Relaxed structures: Hg3Zn2S5

A uniaxial stress strained Hg3Zn2S5 along [001]. Positive strain is tensile. The atoms and the rest of the lattice relaxed, so that the only stress is the imposed one.

Hg3Zn2S5 (I-4m2), relaxed in HSE06 (VASP):
{"group": "I-4m2", "cell": {"a": 4.022, "c": 28.971}, "sites": [["Hg", "2b", 0, 0, 0.5], ["Hg", "4e", 0, 0, 0.3042], ["S", "2d", 0, 0.5, 0.75], ["S", "4f", 0, 0.5, 0.1415], ["S", "4f", 0, 0.5, 0.5543], ["Zn", "4e", 0, 0, 0.0979]]}

Hg3Zn2S5 (I-4m2), -0.5% uniaxial strain along [001], relaxed in HSE06 (VASP):
{"group": "I-4m2", "cell": {"a": 4.031, "c": 28.823}, "sites": [["Hg", "2b", 0, 0, 0.5], ["Hg", "4e", 0, 0, 0.3042], ["S", "2d", 0, 0.5, 0.75], ["S", "4f", 0, 0.5, 0.1415], ["S", "4f", 0, 0.5, 0.5543], ["Zn", "4e", 0, 0, 0.0979]]}

Hg3Zn2S5 (I-4m2), -0.5% uniaxial strain along [001], relaxed in PBEsol (VASP):
{"group": "I-4m2", "cell": {"a": 3.99, "c": 28.613}, "sites": [["Hg", "2b", 0, 0, 0.5], ["Hg", "4e", 0, 0, 0.3045], ["S", "2d", 0, 0.5, 0.75], ["S", "4f", 0, 0.5, 0.1408], ["S", "4f", 0, 0.5, 0.5547], ["Zn", "4e", 0, 0, 0.0978]]}

Hg3Zn2S5 (I-4m2), -0.5% uniaxial strain along [001], relaxed in r2SCAN (VASP):
{"group": "I-4m2", "cell": {"a": 4.013, "c": 28.892}, "sites": [["Hg", "2b", 0, 0, 0.5], ["Hg", "4e", 0, 0, 0.3046], ["S", "2d", 0, 0.5, 0.75], ["S", "4f", 0, 0.5, 0.1406], ["S", "4f", 0, 0.5, 0.5549], ["Zn", "4e", 0, 0, 0.0977]]}

Hg3Zn2S5 (I-4m2), +0.5% uniaxial strain along [001], relaxed in HSE06 (VASP):
{"group": "I-4m2", "cell": {"a": 4.014, "c": 29.112}, "sites": [["Hg", "2a", 0, 0, 0], ["Hg", "4e", 0, 0, 0.1959], ["S", "2c", 0, 0.5, 0.25], ["S", "4f", 0, 0.5, 0.0543], ["S", "4f", 0, 0.5, 0.6416], ["Zn", "4e", 0, 0, 0.4021]]}

Hg3Zn2S5 (I-4m2), +0.5% uniaxial strain along [001], relaxed in PBEsol (VASP):
{"group": "I-4m2", "cell": {"a": 3.973, "c": 28.901}, "sites": [["Hg", "2b", 0, 0, 0.5], ["Hg", "4e", 0, 0, 0.3044], ["S", "2d", 0, 0.5, 0.75], ["S", "4f", 0, 0.5, 0.1409], ["S", "4f", 0, 0.5, 0.5546], ["Zn", "4e", 0, 0, 0.0977]]}

Hg3Zn2S5 (I-4m2), +0.5% uniaxial strain along [001], relaxed in r2SCAN (VASP):
{"group": "I-4m2", "cell": {"a": 3.996, "c": 29.183}, "sites": [["Hg", "2b", 0, 0, 0.5], ["Hg", "4e", 0, 0, 0.3046], ["S", "2d", 0, 0.5, 0.75], ["S", "4f", 0, 0.5, 0.1406], ["S", "4f", 0, 0.5, 0.5548], ["Zn", "4e", 0, 0, 0.0977]]}

Hg3Zn2S5 (I-4m2), +1% uniaxial strain along [001], relaxed in HSE06 (VASP):
{"group": "I-4m2", "cell": {"a": 4.006, "c": 29.257}, "sites": [["Hg", "2b", 0, 0, 0.5], ["Hg", "4e", 0, 0, 0.3041], ["S", "2d", 0, 0.5, 0.75], ["S", "4f", 0, 0.5, 0.1416], ["S", "4f", 0, 0.5, 0.5543], ["Zn", "4e", 0, 0, 0.0979]]}

Hg3Zn2S5 (I-4m2), +1% uniaxial strain along [001], relaxed in PBEsol (VASP):
{"group": "I-4m2", "cell": {"a": 3.965, "c": 29.045}, "sites": [["Hg", "2b", 0, 0, 0.5], ["Hg", "4e", 0, 0, 0.3044], ["S", "2d", 0, 0.5, 0.75], ["S", "4f", 0, 0.5, 0.1409], ["S", "4f", 0, 0.5, 0.5546], ["Zn", "4e", 0, 0, 0.0977]]}

Hg3Zn2S5 (I-4m2), +1% uniaxial strain along [001], relaxed in r2SCAN (VASP):
{"group": "I-4m2", "cell": {"a": 3.988, "c": 29.328}, "sites": [["Hg", "2b", 0, 0, 0.5], ["Hg", "4e", 0, 0, 0.3046], ["S", "2d", 0, 0.5, 0.75], ["S", "4f", 0, 0.5, 0.1406], ["S", "4f", 0, 0.5, 0.5548], ["Zn", "4e", 0, 0, 0.0977]]}

Hg3Zn2S5 (I-4m2), +1% uniaxial strain along [001], other dimensions held, relaxed in HSE06 (VASP):
{"group": "I-4m2", "cell": {"a": 4.022, "c": 29.257}, "sites": [["Hg", "2b", 0, 0, 0.5], ["Hg", "4e", 0, 0, 0.3041], ["S", "2d", 0, 0.5, 0.75], ["S", "4f", 0, 0.5, 0.1416], ["S", "4f", 0, 0.5, 0.5543], ["Zn", "4e", 0, 0, 0.0979]]}

Hg3Zn2S5 (I-4m2), +1% uniaxial strain along [001], other dimensions held, relaxed in PBEsol (VASP):
{"group": "I-4m2", "cell": {"a": 3.982, "c": 29.045}, "sites": [["Hg", "2b", 0, 0, 0.5], ["Hg", "4e", 0, 0, 0.3044], ["S", "2d", 0, 0.5, 0.75], ["S", "4f", 0, 0.5, 0.1409], ["S", "4f", 0, 0.5, 0.5546], ["Zn", "4e", 0, 0, 0.0978]]}

Hg3Zn2S5 (I-4m2), +1% uniaxial strain along [001], other dimensions held, relaxed in r2SCAN (VASP):
{"group": "I-4m2", "cell": {"a": 4.004, "c": 29.328}, "sites": [["Hg", "2b", 0, 0, 0.5], ["Hg", "4e", 0, 0, 0.3045], ["S", "2d", 0, 0.5, 0.75], ["S", "4f", 0, 0.5, 0.1406], ["S", "4f", 0, 0.5, 0.5548], ["Zn", "4e", 0, 0, 0.0977]]}
